Relaxed structures: MnS2

The amount of Cr in MnS2 was varied, by putting it in place of one Mn atom in cells of 24 and 12 atoms. In each cell the atoms and the lattice relaxed.

Cr substituting for Mn in MnS2 (Fd-3m), 12.5% Cr, spin-polarized, relaxed in PBEsol (GPAW):
{"group": "P2/m", "cell": {"a": 6.624, "b": 6.608, "c": 9.364, "beta": 90.5}, "sites": [["Cr", "1d", 0.5, 0, 0], ["Mn", "1a", 0, 0, 0], ["Mn", "1f", 0, 0.5, 0.5], ["Mn", "1h", 0.5, 0.5, 0.5], ["Mn", "4o", 0.2482, 0.25, 0.2497], ["S", "2m", 0.0054, 0, 0.2463], ["S", "2m", 0.4912, 0, 0.2493], ["S", "2n", 0.0045, 0.5, 0.2538], ["S", "2n", 0.4916, 0.5, 0.2537], ["S", "4o", 0.2479, 0.246, 0.0039], ["S", "4o", 0.2498, 0.2571, 0.4967]]}

Cr substituting for Mn in MnS2 (Fd-3m), 25% Cr, spin-polarized, relaxed in PBEsol (GPAW):
{"group": "R-3m", "cell": {"a": 6.576, "c": 16.333}, "sites": [["Cr", "3b", 0, 0, 0.5], ["Mn", "9e", 0, 0.5, 0], ["S", "6c", 0, 0, 0.2533], ["S", "18h", 0.0053, 0.5027, 0.2516]]}
